Trigonal Na2AgCu3Cl6 from first principles

Na2AgCu3Cl6 was modelled from AgCuCl2 (P3m1; itself made from CuCl by substitution) by replacing 66.7% of the Ag by Na in an ordered pattern.

Quantum ESPRESSO relaxed the cell in PBEsol, with GBRV 1.5 ultrasoft PBEsol pseudopotentials, cutoffs of 50 Ry for the orbitals and 400 Ry for the density, and Gaussian smearing of 0.02 eV. That geometry also served for the hybrid HSE06 (VASP). A copy was also relaxed with the machine-learned potential PET-OMat-S.

Computing times, on virtual CPUs of a shared server
Method | k-points | One run
PBEsol (Quantum ESPRESSO) | 4×4×4 | 2 min on 8 CPUs
HSE06 (VASP) | 2×2×2 | not given
PET-OMat-S | n/a | under 1 s on 1 CPU
One run is the wall time to compute the 12-atom cell from scratch, at fixed geometry with those k-points, plus any analysis of its bands, orbitals and charges, which differs between methods.

The crystal is trigonal (P31m). Its primitive cell in extended XYZ format, in Å:
12
Lattice="5.8251 3.3631 0 5.8251 -3.3631 0 0 0 -6.8124" pbc="T T T"
Cl 0 0 -3.615
Cl 3.883 0 -3.615
Cl 7.767 0 -3.523
Cl 7.767 -2.17 -6.521
Cl 5.887 1.085 -6.521
Cl 9.646 1.085 -6.521
Cu 1.942 1.121 -4.24
Cu 5.825 1.121 -4.24
Cu 3.884 -2.242 -4.24
Na 0 0 -0.953
Na 3.883 0 -0.953
Ag 7.767 0 -1.041

Property | Method and value
Band gap (eV) | PBEsol gives 0.79, HSE06 gives 2.60
Formation energy (eV/atom) | PBEsol gives −0.829, PET-OMat-S gives −0.962
Volume per atom (Å³) | PBEsol gives 22.24, PET-OMat-S gives 23.66
Bulk modulus (GPa) | PET-OMat-S gives 32
Harmonic-mean electron mass (m_e) | PBEsol gives 0.290

In PBEsol the gap is direct in this ordered cell; the valence edge is mainly Cu d.

At 0 K, PET-OMat-S finds no imaginary vibration at the zone centre. Its PBEsol energy of mixing from AgCuCl2 and NaCuCl2 in the P3m1 structure is −6 meV/atom.